Relaxed structures: InAl2GaAs2Sb2

In InAl2GaAs2Sb2, every As atom was replaced by N or P. Each began in the structure of InAl2GaAs2Sb2, and the atoms and the lattice relaxed within its symmetry.

InAl2GaAs2Sb2 (Pm), relaxed in r2SCAN+D3(BJ)+SOC (our DFT code):
{"group": "Pm", "cell": {"a": 6.951, "b": 4.232, "c": 7.312, "beta": 90.06}, "sites": [["Al", "1a", 0.4883, 0, 0.1484], ["Al", "1a", 0.9867, 0, 0.8464], ["As", "1a", 0.1351, 0, 0.1471], ["As", "1a", 0.6297, 0, 0.8372], ["Ga", "1b", 0.512, 0.5, 0.6845], ["In", "1b", 0.0115, 0.5, 0.3206], ["Sb", "1b", 0.131, 0.5, 0.6832], ["Sb", "1b", 0.6098, 0.5, 0.3326]]}

InAl2GaAs2Sb2 (Pm), relaxed in HISS (our DFT code):
{"group": "Pm", "cell": {"a": 6.946, "b": 4.23, "c": 7.313, "beta": 90.08}, "sites": [["Al", "1a", 0.4884, 0, 0.1488], ["Al", "1a", 0.9873, 0, 0.8464], ["As", "1a", 0.1342, 0, 0.1483], ["As", "1a", 0.6291, 0, 0.8368], ["Ga", "1b", 0.5119, 0.5, 0.6837], ["In", "1b", 0.0115, 0.5, 0.3208], ["Sb", "1b", 0.1309, 0.5, 0.6826], ["Sb", "1b", 0.6106, 0.5, 0.3325]]}

InAl2GaN2Sb2 (Pm), relaxed in PBEsol (our DFT code):
{"group": "Pm", "cell": {"a": 6.079, "b": 3.814, "c": 6.713, "beta": 90.88}, "sites": [["Al", "1a", 0.4453, 0, 0.097], ["Al", "1a", 0.9402, 0, 0.8907], ["Ga", "1b", 0.5597, 0.5, 0.7413], ["In", "1b", 0.0595, 0.5, 0.2693], ["N", "1a", 0.1357, 0, 0.1101], ["N", "1a", 0.6303, 0, 0.8728], ["Sb", "1b", 0.126, 0.5, 0.6809], ["Sb", "1b", 0.6073, 0.5, 0.3377]]}

InAl2GaN2Sb2 (Pm), relaxed in r2SCAN+D3(BJ)+SOC (our DFT code):
{"group": "Pm", "cell": {"a": 6.046, "b": 3.842, "c": 6.678, "beta": 90.91}, "sites": [["Al", "1a", 0.447, 0, 0.0992], ["Al", "1a", 0.9418, 0, 0.8897], ["Ga", "1b", 0.5566, 0.5, 0.7389], ["In", "1b", 0.0609, 0.5, 0.2699], ["N", "1a", 0.1364, 0, 0.1109], ["N", "1a", 0.6307, 0, 0.8733], ["Sb", "1b", 0.1232, 0.5, 0.6828], ["Sb", "1b", 0.6075, 0.5, 0.3354]]}

InAl2GaN2Sb2 (Pm), relaxed in MS0 (VASP):
{"group": "Pm", "cell": {"a": 6.044, "b": 3.893, "c": 6.7, "beta": 90.91}, "sites": [["Al", "1a", 0.4472, 0, 0.1003], ["Al", "1a", 0.942, 0, 0.8874], ["Ga", "1b", 0.5571, 0.5, 0.7444], ["In", "1b", 0.0608, 0.5, 0.2663], ["N", "1a", 0.1368, 0, 0.1074], ["N", "1a", 0.6313, 0, 0.8763], ["Sb", "1b", 0.1224, 0.5, 0.68], ["Sb", "1b", 0.6064, 0.5, 0.3379]]}

InAl2GaN2Sb2 (Pm), relaxed in HISS (our DFT code):
{"group": "Pm", "cell": {"a": 6.034, "b": 3.851, "c": 6.607, "beta": 90.88}, "sites": [["Al", "1a", 0.4473, 0, 0.1008], ["Al", "1a", 0.9426, 0, 0.8897], ["Ga", "1b", 0.5537, 0.5, 0.7363], ["In", "1b", 0.0606, 0.5, 0.2698], ["N", "1a", 0.1364, 0, 0.1139], ["N", "1a", 0.631, 0, 0.8719], ["Sb", "1b", 0.123, 0.5, 0.6839], ["Sb", "1b", 0.6095, 0.5, 0.3337]]}

InAl2GaN2Sb2 (Pm), relaxed in HSE06 (our DFT code):
{"group": "Pm", "cell": {"a": 6.058, "b": 3.871, "c": 6.665, "beta": 90.91}, "sites": [["Al", "1a", 0.4468, 0, 0.0989], ["Al", "1a", 0.9421, 0, 0.8905], ["Ga", "1b", 0.556, 0.5, 0.7383], ["In", "1b", 0.0617, 0.5, 0.2694], ["N", "1a", 0.1363, 0, 0.1131], ["N", "1a", 0.6308, 0, 0.8722], ["Sb", "1b", 0.122, 0.5, 0.6843], ["Sb", "1b", 0.6084, 0.5, 0.3334]]}

InAl2GaP2Sb2 (Pm), relaxed in r2SCAN (our DFT code):
{"group": "Pm", "cell": {"a": 6.853, "b": 4.181, "c": 7.225, "beta": 90.15}, "sites": [["Al", "1a", 0.4828, 0, 0.1419], ["Al", "1a", 0.9805, 0, 0.8527], ["Ga", "1b", 0.5176, 0.5, 0.6918], ["In", "1b", 0.018, 0.5, 0.3132], ["P", "1a", 0.1351, 0, 0.1439], ["P", "1a", 0.6294, 0, 0.8404], ["Sb", "1b", 0.1304, 0.5, 0.684], ["Sb", "1b", 0.6101, 0.5, 0.3322]]}

InAl2GaP2Sb2 (Pm), relaxed in PBEsol (our DFT code):
{"group": "Pm", "cell": {"a": 6.828, "b": 4.166, "c": 7.195, "beta": 90.15}, "sites": [["Al", "1a", 0.4829, 0, 0.1417], ["Al", "1a", 0.9796, 0, 0.8526], ["Ga", "1b", 0.5182, 0.5, 0.6921], ["In", "1b", 0.0185, 0.5, 0.3132], ["P", "1a", 0.1347, 0, 0.1444], ["P", "1a", 0.6287, 0, 0.8394], ["Sb", "1b", 0.1309, 0.5, 0.6841], ["Sb", "1b", 0.6105, 0.5, 0.3326]]}

InAl2GaP2Sb2 (Pm), relaxed in r2SCAN+D3(BJ)+SOC (our DFT code):
{"group": "Pm", "cell": {"a": 6.822, "b": 4.158, "c": 7.189, "beta": 90.15}, "sites": [["Al", "1a", 0.4828, 0, 0.142], ["Al", "1a", 0.9802, 0, 0.8525], ["Ga", "1b", 0.5177, 0.5, 0.6919], ["In", "1b", 0.0179, 0.5, 0.3132], ["P", "1a", 0.1352, 0, 0.1438], ["P", "1a", 0.6293, 0, 0.8402], ["Sb", "1b", 0.1307, 0.5, 0.6838], ["Sb", "1b", 0.6102, 0.5, 0.3326]]}

InAl2GaP2Sb2 (Pm), relaxed in MS0 (VASP):
{"group": "Pm", "cell": {"a": 6.845, "b": 4.194, "c": 7.234, "beta": 90.2}, "sites": [["Al", "1a", 0.4839, 0, 0.144], ["Al", "1a", 0.9813, 0, 0.8499], ["Ga", "1b", 0.516, 0.5, 0.6967], ["In", "1b", 0.0169, 0.5, 0.3098], ["P", "1a", 0.1359, 0, 0.1409], ["P", "1a", 0.6299, 0, 0.8433], ["Sb", "1b", 0.1298, 0.5, 0.6793], ["Sb", "1b", 0.6103, 0.5, 0.3362]]}

InAl2GaP2Sb2 (Pm), relaxed in HISS (our DFT code):
{"group": "Pm", "cell": {"a": 6.815, "b": 4.155, "c": 7.187, "beta": 90.16}, "sites": [["Al", "1a", 0.4828, 0, 0.1422], ["Al", "1a", 0.9808, 0, 0.8526], ["Ga", "1b", 0.5177, 0.5, 0.6912], ["In", "1b", 0.018, 0.5, 0.3135], ["P", "1a", 0.1343, 0, 0.1449], ["P", "1a", 0.6289, 0, 0.8399], ["Sb", "1b", 0.1307, 0.5, 0.6833], ["Sb", "1b", 0.6109, 0.5, 0.3324]]}

InAl2GaP2Sb2 (Pm), relaxed in LDA (CP2K):
{"group": "Pm", "cell": {"a": 6.778, "b": 4.132, "c": 7.136, "beta": 90.13}, "sites": [["Al", "1a", 0.4837, 0, 0.143], ["Al", "1a", 0.9806, 0, 0.8516], ["Ga", "1b", 0.5173, 0.5, 0.6923], ["In", "1b", 0.0175, 0.5, 0.313], ["P", "1a", 0.1353, 0, 0.1436], ["P", "1a", 0.6292, 0, 0.8401], ["Sb", "1b", 0.1302, 0.5, 0.6837], ["Sb", "1b", 0.6101, 0.5, 0.3328]]}

InAl2GaP2Sb2 (Pm), held on the lattice of InAl2GaAs2Sb2, relaxed in r2SCAN (our DFT code):
{"group": "Pm", "cell": {"a": 6.98, "b": 4.259, "c": 7.346, "beta": 90.06}, "sites": [["Al", "1a", 0.4825, 0, 0.1416], ["Al", "1a", 0.9816, 0, 0.8537], ["Ga", "1b", 0.5168, 0.5, 0.6911], ["In", "1b", 0.0179, 0.5, 0.3132], ["P", "1a", 0.1353, 0, 0.1443], ["P", "1a", 0.6301, 0, 0.8412], ["Sb", "1b", 0.1295, 0.5, 0.6845], ["Sb", "1b", 0.6103, 0.5, 0.3305]]}

InAl2GaP2Sb2 (Pm), held on the lattice of InAl2GaAs2Sb2, relaxed in PBEsol (our DFT code):
{"group": "Pm", "cell": {"a": 6.957, "b": 4.249, "c": 7.32, "beta": 90.05}, "sites": [["Al", "1a", 0.4827, 0, 0.1413], ["Al", "1a", 0.9808, 0, 0.8537], ["Ga", "1b", 0.5175, 0.5, 0.6914], ["In", "1b", 0.0184, 0.5, 0.3132], ["P", "1a", 0.1349, 0, 0.1449], ["P", "1a", 0.6294, 0, 0.8401], ["Sb", "1b", 0.1298, 0.5, 0.6847], ["Sb", "1b", 0.6105, 0.5, 0.3307]]}

InAl2GaP2Sb2 (Pm), held on the lattice of InAl2GaAs2Sb2, relaxed in r2SCAN+D3(BJ)+SOC (our DFT code):
{"group": "Pm", "cell": {"a": 6.948, "b": 4.236, "c": 7.308, "beta": 90.06}, "sites": [["Al", "1a", 0.4825, 0, 0.1417], ["Al", "1a", 0.9813, 0, 0.8535], ["Ga", "1b", 0.517, 0.5, 0.6912], ["In", "1b", 0.0178, 0.5, 0.3133], ["P", "1a", 0.1353, 0, 0.1443], ["P", "1a", 0.63, 0, 0.8409], ["Sb", "1b", 0.1298, 0.5, 0.6844], ["Sb", "1b", 0.6104, 0.5, 0.3308]]}

InAl2GaP2Sb2 (Pm), held on the lattice of InAl2GaAs2Sb2, relaxed in MS0 (VASP):
{"group": "Pm", "cell": {"a": 6.985, "b": 4.271, "c": 7.352, "beta": 90.05}, "sites": [["Al", "1a", 0.4836, 0, 0.1421], ["Al", "1a", 0.981, 0, 0.8536], ["Ga", "1b", 0.5141, 0.5, 0.6915], ["In", "1b", 0.0189, 0.5, 0.3126], ["P", "1a", 0.1364, 0, 0.1433], ["P", "1a", 0.6299, 0, 0.8422], ["Sb", "1b", 0.1284, 0.5, 0.6831], ["Sb", "1b", 0.6117, 0.5, 0.3317]]}

InAl2GaP2Sb2 (Pm), held on the lattice of InAl2GaAs2Sb2, relaxed in HISS (our DFT code):
{"group": "Pm", "cell": {"a": 6.944, "b": 4.233, "c": 7.309, "beta": 90.07}, "sites": [["Al", "1a", 0.4825, 0, 0.142], ["Al", "1a", 0.9819, 0, 0.8535], ["Ga", "1b", 0.5169, 0.5, 0.6905], ["In", "1b", 0.0178, 0.5, 0.3135], ["P", "1a", 0.1344, 0, 0.1454], ["P", "1a", 0.6294, 0, 0.8406], ["Sb", "1b", 0.1299, 0.5, 0.6837], ["Sb", "1b", 0.6111, 0.5, 0.3308]]}

InAl2GaP2Sb2 (Pm), held on the lattice of InAl2GaAs2Sb2, relaxed in HSE06 (our DFT code):
{"group": "Pm", "cell": {"a": 6.976, "b": 4.259, "c": 7.349, "beta": 90.08}, "sites": [["Al", "1a", 0.4828, 0, 0.1417], ["Al", "1a", 0.9818, 0, 0.8539], ["Ga", "1b", 0.5169, 0.5, 0.6909], ["In", "1b", 0.018, 0.5, 0.3131], ["P", "1a", 0.1351, 0, 0.1448], ["P", "1a", 0.63, 0, 0.8412], ["Sb", "1b", 0.129, 0.5, 0.6844], ["Sb", "1b", 0.6104, 0.5, 0.3301]]}
